Relaxed structures: In4P3Sb

In In4P3Sb, every In atom was replaced by Al or Ga. Each began in the structure of In4P3Sb, and the atoms and the lattice relaxed within its symmetry.

In4P3Sb (Amm2), relaxed in PBE (VASP):
{"group": "Amm2", "cell": {"a": 4.328, "b": 8.681, "c": 12.276}, "sites": [["In", "2a", 0, 0, 0.5144], ["In", "2a", 0, 0, 0.9986], ["In", "4e", 0.5, 0.2366, 0.744], ["P", "2b", 0.5, 0, 0.8747], ["P", "4d", 0, 0.2488, 0.1252], ["Sb", "2b", 0.5, 0, 0.374]]}

In4P3Sb (Amm2), relaxed in WC (GPAW):
{"group": "Amm2", "cell": {"a": 4.26, "b": 8.545, "c": 12.079}, "sites": [["In", "2a", 0, 0, 0.5144], ["In", "2a", 0, 0, 0.9985], ["In", "4e", 0.5, 0.2367, 0.744], ["P", "2b", 0.5, 0, 0.8748], ["P", "4d", 0, 0.2482, 0.1251], ["Sb", "2b", 0.5, 0, 0.374]]}

In4P3Sb (Amm2), relaxed in LDA (SIESTA):
{"group": "Amm2", "cell": {"a": 4.243, "b": 8.506, "c": 12.022}, "sites": [["In", "2a", 0, 0, 0.5142], ["In", "2a", 0, 0, 0.9985], ["In", "4e", 0.5, 0.2369, 0.7441], ["P", "2b", 0.5, 0, 0.8748], ["P", "4d", 0, 0.2482, 0.1251], ["Sb", "2b", 0.5, 0, 0.374]]}

Al4P3Sb (Amm2), relaxed in PBE (VASP):
{"group": "Amm2", "cell": {"a": 4.017, "b": 8.049, "c": 11.371}, "sites": [["Al", "2a", 0, 0, 0.5165], ["Al", "2a", 0, 0, 0.9981], ["Al", "4e", 0.5, 0.235, 0.743], ["P", "2b", 0.5, 0, 0.8745], ["P", "4d", 0, 0.2483, 0.1253], ["Sb", "2b", 0.5, 0, 0.3742]]}

Al4P3Sb (Amm2), relaxed in WC (GPAW):
{"group": "Amm2", "cell": {"a": 3.987, "b": 7.986, "c": 11.278}, "sites": [["Al", "2a", 0, 0, 0.5161], ["Al", "2a", 0, 0, 0.9981], ["Al", "4e", 0.5, 0.2354, 0.7432], ["P", "2b", 0.5, 0, 0.8747], ["P", "4d", 0, 0.2478, 0.1253], ["Sb", "2b", 0.5, 0, 0.3742]]}

Ga4P3Sb (Amm2), relaxed in PBE (VASP):
{"group": "Amm2", "cell": {"a": 4.016, "b": 8.052, "c": 11.39}, "sites": [["Ga", "2a", 0, 0, 0.5154], ["Ga", "2a", 0, 0, 0.9983], ["Ga", "4e", 0.5, 0.236, 0.7437], ["P", "2b", 0.5, 0, 0.8739], ["P", "4d", 0, 0.2499, 0.6252], ["Sb", "2b", 0.5, 0, 0.3745]]}

Ga4P3Sb (Amm2), relaxed in WC (GPAW):
{"group": "Amm2", "cell": {"a": 3.988, "b": 7.985, "c": 11.281}, "sites": [["Ga", "2a", 0, 0, 0.5143], ["Ga", "2a", 0, 0, 0.9984], ["Ga", "4e", 0.5, 0.2374, 0.744], ["P", "2b", 0.5, 0, 0.8741], ["P", "4d", 0, 0.2491, 0.1252], ["Sb", "2b", 0.5, 0, 0.3749]]}

Ga4P3Sb (Amm2), relaxed in LDA (SIESTA):
{"group": "Amm2", "cell": {"a": 3.949, "b": 7.906, "c": 11.173}, "sites": [["Ga", "2a", 0, 0, 0.515], ["Ga", "2a", 0, 0, 0.9984], ["Ga", "4e", 0.5, 0.2366, 0.7436], ["P", "2b", 0.5, 0, 0.874], ["P", "4d", 0, 0.2496, 0.1253], ["Sb", "2b", 0.5, 0, 0.3748]]}

Ga4P3Sb (Amm2), held on the lattice of In4P3Sb, relaxed in PBE (VASP):
{"group": "Amm2", "cell": {"a": 4.328, "b": 8.681, "c": 12.276}, "sites": [["Ga", "2a", 0, 0, 0.5143], ["Ga", "2a", 0, 0, 0.997], ["Ga", "4e", 0.5, 0.2368, 0.7447], ["P", "2b", 0.5, 0, 0.8717], ["P", "4d", 0, 0.2446, 0.6257], ["Sb", "2b", 0.5, 0, 0.3761]]}

Ga4P3Sb (Amm2), held on the lattice of In4P3Sb, relaxed in WC (GPAW):
{"group": "Amm2", "cell": {"a": 4.26, "b": 8.545, "c": 12.079}, "sites": [["Ga", "2a", 0, 0, 0.5135], ["Ga", "2a", 0, 0, 0.9977], ["Ga", "4e", 0.5, 0.2375, 0.7448], ["P", "2b", 0.5, 0, 0.8725], ["P", "4d", 0, 0.2463, 0.6255], ["Sb", "2b", 0.5, 0, 0.3757]]}
